Crystal record: GeMoCSn (R3m)

GeMoCSn was modelled from GeSiCSn (R3m; itself made from SiGe by substitution) by replacing Si by Mo.

Method
rev-vdW-DF2: plane-wave DFT (VASP), gave the structure
LAK: meta-GGA DFT (VASP), at the rev-vdW-DF2 geometry

Computing times, on virtual CPUs of a shared server
Method | k-points | One run
rev-vdW-DF2 (VASP) | 13×13×13 | 4.3 min on 2 CPUs
LAK (VASP) | 13×13×13 | 5 min on 2 CPUs
One run is the wall time to compute the 4-atom cell from scratch, at fixed geometry with those k-points, plus any analysis of its bands, orbitals and charges, which differs between methods.

A machine-learned potential finds that this structure, once disturbed, distorts and gains at least 169 meV per atom. The density of states is a broadened average over interpolated bands, and can be 20% or more from the value at the Fermi level itself. The formation energy's elemental references include diamond-cubic C. The Fermi velocity is from interpolated bands, which at times puts it 10 to 20% too low.

Properties
Method | Formation energy (eV/atom) | Volume per atom (Å³) | Density of states at E_F (states/eV per atom) | Mean Fermi velocity (10⁵ m/s)
rev-vdW-DF2 | 0.550 | 18.17 | 0.90 | 3.8
LAK | n/a | n/a | 0.80 | 4.4

It has no band gap in rev-vdW-DF2, and the states at the Fermi level are mainly Mo d.

Stability
In rev-vdW-DF2 it is unstable against its elements.

Structure
The crystal is trigonal (R3m). Its primitive cell in POSCAR format:
GeMoCSn
1.0
-3.1283 0 0
1.5642 -2.7092 0
1.5642 0.9031 8.5761
C Mo Ge Sn
1 1 1 1
Direct
0.7478 0.8739 0.6217
0.0102 0.5051 0.5154
0.8116 0.4058 0.2174
0.9303 0.9652 0.8955